Relaxed structures: SiBr4

In SiBr4, every Br atom was replaced by Cl or I. Each began in the structure of SiBr4, and the atoms and the lattice relaxed within its symmetry.

SiBr4 (I-43m), unstable to distortion according to a learned potential, relaxed in rev-vdW-DF2 (VASP) (doubtful: two programs disagree under rev-vdW-DF2):
{"group": "I-43m", "cell": {"a": 7.243}, "sites": [["Br", "8c", 0.1764, 0.1764, 0.8236], ["Si", "2a", 0, 0, 0]]}

SiBr4 (I-43m), unstable to distortion according to a learned potential, relaxed in r2SCAN+D4 (VASP):
{"group": "I-43m", "cell": {"a": 7.308}, "sites": [["Br", "8c", 0.1733, 0.1733, 0.8267], ["Si", "2a", 0, 0, 0]]}

SiI4 (I-43m), unstable to distortion according to a learned potential, relaxed in HSE06+D3 (VASP) (doubtful: two programs disagree under rev-vdW-DF2):
{"group": "I-43m", "cell": {"a": 8.181}, "sites": [["I", "8c", 0.1716, 0.1716, 0.8284], ["Si", "2a", 0, 0, 0]]}

SiI4 (I-43m), unstable to distortion according to a learned potential, relaxed in rev-vdW-DF2 (VASP) (doubtful: two programs disagree under rev-vdW-DF2):
{"group": "I-43m", "cell": {"a": 7.829}, "sites": [["I", "8c", 0.1814, 0.1814, 0.8186], ["Si", "2a", 0, 0, 0]]}

SiI4 (I-43m), unstable to distortion according to a learned potential, relaxed in r2SCAN+D3(BJ) (VASP) (doubtful: two programs disagree under rev-vdW-DF2):
{"group": "I-43m", "cell": {"a": 7.923}, "sites": [["I", "8c", 0.1777, 0.1777, 0.8223], ["Si", "2a", 0, 0, 0]]}

SiI4 (I-43m), unstable to distortion according to a learned potential, relaxed in r2SCAN+D4 (VASP):
{"group": "I-43m", "cell": {"a": 7.955}, "sites": [["I", "8c", 0.177, 0.177, 0.823], ["Si", "2a", 0, 0, 0]]}

SiCl4 (I-43m), held on the lattice of SiBr4, relaxed in HSE06+D3 (VASP) (doubtful: two programs disagree under rev-vdW-DF2):
{"group": "I-43m", "cell": {"a": 7.573}, "sites": [["Cl", "8c", 0.1539, 0.1539, 0.8461], ["Si", "2a", 0, 0, 0]]}

SiCl4 (I-43m), held on the lattice of SiBr4, relaxed in rev-vdW-DF2 (VASP) (doubtful: two programs disagree under rev-vdW-DF2):
{"group": "I-43m", "cell": {"a": 7.243}, "sites": [["Cl", "8c", 0.1623, 0.1623, 0.8377], ["Si", "2a", 0, 0, 0]]}

SiCl4 (I-43m), held on the lattice of SiBr4, relaxed in r2SCAN+D3(BJ) (VASP) (doubtful: two programs disagree under rev-vdW-DF2):
{"group": "I-43m", "cell": {"a": 7.298}, "sites": [["Cl", "8c", 0.1598, 0.1598, 0.8402], ["Si", "2a", 0, 0, 0]]}
